Trigonal Cd4HgS5 from first principles

Cd4HgS5 was modelled from Pb4HgS5 (R-3m) by replacing Pb by Cd.

How was it computed?
Structure relaxed by r2SCAN in the program VASP. Also run on that structure: the hybrid HSE06 (VASP). Relaxed separately: PBEsol (VASP) and the machine-learned potential MACE-MPA-0.

Computing times, on virtual CPUs of a shared Intel Xeon server
Method | k-points | One run
r2SCAN (VASP) | 9×9×9 | 4 min on 6 CPUs
PBEsol (VASP) | 9×9×9 | 3.6 min on 2 CPUs
HSE06 (VASP) | 5×5×5 | 67 min on 16 CPUs
MACE-MPA-0 | n/a | under 1 s on 1 CPU
One run is the wall time to compute the 10-atom cell from scratch, at fixed geometry with those k-points, plus any analysis of its bands, orbitals and charges, which differs between methods.

A machine-learned potential finds that this structure, once disturbed, distorts and gains at least 60 meV per atom. Spin-orbit coupling is left out of the properties listed below, though the crystal holds Hg. The formation energy's elemental references include the S8 molecule. The density of states is a broadened average over interpolated bands, and can be 20% or more from the value at the Fermi level itself.

Where are the atoms?
The crystal is trigonal (R-3m). Its primitive cell in POSCAR format:
Cd4HgS5
1.0
-1.9363 3.3537 0
1.9363 3.3537 0
-1.9363 -1.1179 -15.8112
S Hg Cd
5 1 4
Direct
0.5 0 0.5
0.1004 0.7992 0.6988
0.8996 0.2008 0.3012
0.299 0.402 0.103
0.701 0.598 0.897
0 0 0
0.1998 0.6004 0.4006
0.8002 0.3996 0.5994
0.4005 0.199 0.7985
0.5995 0.801 0.2015

What is known of its stability?
At 0 K, MACE-MPA-0 finds it unstable, with imaginary vibration at the zone centre (down to 72i cm⁻¹).

What does the calculation predict?
Method | Band gap (eV) | Formation energy (eV/atom) | Volume per atom (Å³) | Density of states at E_F (states/eV per atom)
r2SCAN | 0.07 | −0.570 | 20.53 | n/a
HSE06 | 0.58 | n/a | n/a | n/a
PBEsol | 0.00 | −0.429 | 19.90 | 0.26
MACE-MPA-0 | n/a | −0.399 | 21.12 | n/a